Relaxed structures: Ga3Al2P5

Films of Ga3Al2P5 with (11-20) faces were cut to different thicknesses. Each has the bulk's composition, and bare surfaces. Indices refer to the conventional cell of the ordered crystal (R3m). On the cubic axes of the simpler crystal in which Al and Ga aren't told apart, (11-20) is of the type {110}. The in-plane lattice was held at the bulk's, and all atoms relaxed.

Ga3Al2P5 (R3m), relaxed in PBE (VASP):
{"group": "R3m", "cell": {"a": 3.894, "c": 47.66}, "sites": [["Al", "3a", 0, 0, 0.4001], ["Al", "3a", 0, 0, 0.6001], ["Ga", "3a", 0, 0, 0.2], ["Ga", "3a", 0, 0, 0.8], ["Ga", "3a", 0, 0, 0], ["P", "3a", 0, 0, 0.15], ["P", "3a", 0, 0, 0.3501], ["P", "3a", 0, 0, 0.5501], ["P", "3a", 0, 0, 0.7499], ["P", "3a", 0, 0, 0.9498]]}

The (11-20) surface of Ga3Al2P5 (R3m), 3.9 Å film, relaxed in PBE (VASP):
20
Lattice="16.0449 0 0 -0.9448 6.6774 0 0 0 14.9468" pbc="T T F"
P 14.953 1.157 6.312
P 8.352 2.483 6.303
P 1.743 3.83 6.302
P 11.186 5.151 6.308
P 4.559 6.519 6.312
Al 12.899 0.488 7.224
Ga 6.27 1.877 7.195
Ga -0.328 3.193 7.193
Ga 9.112 4.513 7.197
Al 2.508 5.845 7.224
Al 2.98 2.506 7.723
Al 12.426 3.827 7.723
Ga 9.584 1.175 7.75
Ga 5.797 5.216 7.752
Ga -0.8 6.531 7.753
P 2.216 0.491 8.645
P 11.658 1.812 8.639
P 5.032 3.18 8.635
P 14.48 4.495 8.635
P 7.879 5.822 8.644

The (11-20) surface of Ga3Al2P5 (R3m), 5.8 Å film, relaxed in PBE (VASP):
30
Lattice="16.0449 0 0 -0.9448 6.6774 0 0 0 16.8936" pbc="T T F"
P 15.104 0.993 6.294
P 8.503 2.332 6.291
P 1.897 3.672 6.312
P 11.329 5.009 6.313
P 4.715 6.338 6.291
Ga 6.272 1.855 6.837
Ga -0.329 3.186 6.845
Al 12.886 0.518 6.869
Ga 9.102 4.53 6.851
Al 2.5 5.862 6.868
Ga 15.886 0.155 8.447
P 2.238 0.479 8.447
Ga 9.283 1.499 8.447
P 11.679 1.816 8.447
Al 2.674 2.848 8.447
P 5.057 3.135 8.447
Al 12.109 4.188 8.447
P 14.492 4.469 8.447
Ga 5.491 5.503 8.447
P 7.88 5.813 8.447
Al 12.886 0.518 10.025
Ga -0.329 3.186 10.048
Ga 9.102 4.53 10.043
Al 2.5 5.862 10.026
Ga 6.272 1.855 10.057
P 15.104 0.993 10.599
P 8.503 2.332 10.602
P 1.897 3.672 10.581
P 11.329 5.009 10.581
P 4.715 6.338 10.603

The (11-20) surface of Ga3Al2P5 (R3m), 7.8 Å film, relaxed in PBE (VASP):
40
Lattice="16.0449 0 0 -0.9448 6.6774 0 0 0 18.8404" pbc="T T F"
P 15.111 0.993 6.288
P 8.504 2.328 6.283
P 1.892 3.673 6.291
P 11.33 5.008 6.293
P 4.722 6.338 6.283
Ga 6.307 1.819 6.938
Ga -0.296 3.151 6.945
Ga 9.141 4.487 6.948
Al 12.932 0.471 6.974
Al 2.545 5.815 6.972
Ga 15.955 0.093 8.335
Ga 9.345 1.431 8.335
Al 2.729 2.779 8.323
Al 12.166 4.114 8.325
Ga 5.566 5.437 8.329
P 2.28 0.434 8.501
P 11.718 1.77 8.498
P 5.092 3.096 8.488
P 14.529 4.43 8.488
P 7.928 5.768 8.492
P 8.401 2.429 10.348
P 1.808 3.773 10.339
P 11.245 5.108 10.342
P 15.002 1.091 10.352
P 4.62 6.434 10.352
Al 12.639 0.776 10.516
Ga 6.038 2.098 10.511
Ga 15.483 3.432 10.505
Ga 8.872 4.769 10.505
Al 2.256 6.118 10.517
Ga 9.613 1.148 11.893
Al 3.017 2.477 11.869
Al 12.459 3.81 11.867
Ga 5.835 5.158 11.902
Ga -0.769 6.489 11.896
P 2.364 0.335 12.55
P 11.802 1.67 12.548
P 5.194 3 12.558
P 14.639 4.331 12.552
P 8.032 5.667 12.558
